Relaxed structures: PbTiO3

One point defect at a time was put into PbTiO3: O vacancy (next to 1 Ti); Ti-on-Pb antisite. The perfect cell has 30 atoms. Its lattice was held, and the atoms relaxed.

A neutral O vacancy (next to 1 Ti) in PbTiO3 (P4mm), 30-atom cell, relaxed in PBEsol (VASP):
29
Lattice="3.8752 3.8752 -4.1906 3.8752 -3.8752 -4.1906 -3.8752 0 -8.3813" pbc="T T T"
Pb 3.846 -0.055 -16.266
Ti 1.932 -1.938 -14.307
Ti 1.927 1.938 -14.328
O 1.834 -1.938 -12.484
O 1.952 1.938 -12.515
Pb 4.19 0.258 -12.389
Pb -0.029 0.055 -12.075
O -0.078 -1.938 -10.47
Ti 2.064 -1.938 -10.536
O 5.796 0.016 -10.47
O -0.056 1.938 -10.473
O 1.827 -0.013 -10.379
O 3.866 1.938 -10.394
O 3.843 -1.938 -10.314
Ti 1.995 1.938 -10.161
O 1.915 1.938 -8.353
Pb 0.315 -0.258 -8.198
Pb 3.884 -0.028 -7.908
O 3.839 -1.938 -6.295
O 1.921 -0.016 -6.28
O 5.754 -0.02 -6.27
O 3.848 1.938 -6.275
O -2.048 0.013 -6.188
Ti 1.936 1.938 -5.974
Ti 1.94 -1.938 -5.867
O 1.928 1.938 -4.177
O 1.91 -1.938 -4.095
Pb 0.009 0.028 -3.717
O 1.879 0.02 -2.079

A neutral Ti-on-Pb antisite in PbTiO3 (P4mm), 30-atom cell, spin-polarized, relaxed in PBEsol (VASP):
30
Lattice="3.8752 3.8752 -4.1906 3.8752 -3.8752 -4.1906 -3.8752 0 -8.3813" pbc="T T T"
Ti 3.84 0 -15.409
Ti 1.888 -1.988 -14.328
Ti 1.888 1.988 -14.328
O 1.931 -1.914 -12.561
O 1.931 1.914 -12.561
Pb -0.039 0 -12.187
Pb 3.932 0 -12.089
O -0.018 -2.029 -10.565
O -0.018 2.029 -10.565
O -1.88 0 -10.499
O 1.88 0 -10.487
O 5.809 0 -10.521
Ti 1.967 -1.909 -10.214
Ti 1.967 1.909 -10.214
O 1.914 -1.97 -8.427
O 1.914 1.97 -8.427
Pb 0.071 0 -7.927
Pb 3.896 0 -7.941
O -2.035 0 -6.418
O 5.873 0 -6.36
O 0.001 -1.915 -6.3
O 3.886 -1.918 -6.336
O 1.956 0 -6.332
O 0.001 1.915 -6.3
O 3.886 1.918 -6.336
Ti 1.959 -1.945 -5.947
Ti 1.959 1.945 -5.947
O 1.962 -1.937 -4.177
O 1.962 1.937 -4.177
Pb -0.027 0 -3.73
